TlPbCl2Br (P21/m)

TlPbCl2Br was built from CsPbCl2Br (P21/m; itself made from CsPbI2Br by substitution) by replacing Cs by Tl.

Method
We optimised the atoms and lattice with plane-wave PBEsol in VASP, keeping the symmetry. We then ran the hybrid HSE06@PBE (GPAW) on the result.

Computing times, on virtual CPUs of a shared server
Method | k-points | One run
PBEsol (VASP) | 6×2×4 | not given
LAK (VASP) | 6×2×4 | not given
HSE06@PBE (GPAW) | 3×1×2 | 1.8 min on 2 CPUs
One run is the wall time to compute the 10-atom cell from scratch, at fixed geometry with those k-points, plus any analysis of its bands, orbitals and charges, which differs between methods.

A machine-learned potential finds that this structure, once disturbed, distorts and gains at least 40 meV per atom. The relaxed crystal lies within 0.1 Å of the higher symmetry Pmma. In a test of crystals so near a higher symmetry, about one in twenty had stopped over 1 meV per atom short of its minimum. The HSE06@PBE k-mesh misses a band edge, which was reached by a step of 0.08 eV along the PBEsol bands. Spin-orbit coupling is left out of the properties listed below, though the crystal holds Pb and Tl. The formation energy's elemental references include the Br2 molecule.

Structure
The crystal is monoclinic (P21/m). Its primitive cell in JSON:
{"lattice_angstrom": [[4.11, 0.0, 0.0871], [0.0, 14.7058, 0.0], [-0.1078, 0.0, 5.8715]], "species": ["Cl", "Cl", "Cl", "Cl", "Br", "Br", "Tl", "Tl", "Pb", "Pb"], "fractional": [[0.9998, 0.8632, 0.0323], [0.0002, 0.3632, 0.9677], [0.0002, 0.1368, 0.9677], [0.9998, 0.6368, 0.0323], [0.5, 0.0, 0.5], [0.5, 0.5, 0.5], [0.4983, 0.75, 0.3173], [0.5017, 0.25, 0.6827], [0.5, 0.0, 0.0], [0.5, 0.5, 0.0]]}

Properties
Band gap (eV): PBEsol gives 1.95, HSE06@PBE gives 2.68
Formation energy (eV/atom): PBEsol gives −0.979
Volume per atom (Å³): PBEsol gives 35.50
Harmonic-mean electron mass (m_e): PBEsol gives 0.450

In PBEsol the gap is nearly direct; the valence edge is mainly Br p, Pb s and Cl p; the conduction edge is mainly Pb p and Tl p.

Stability
At 0 K, the machine-learned potential PET-MAD-S 1.6 finds it unstable, with imaginary vibration at the zone centre (down to 30i cm⁻¹).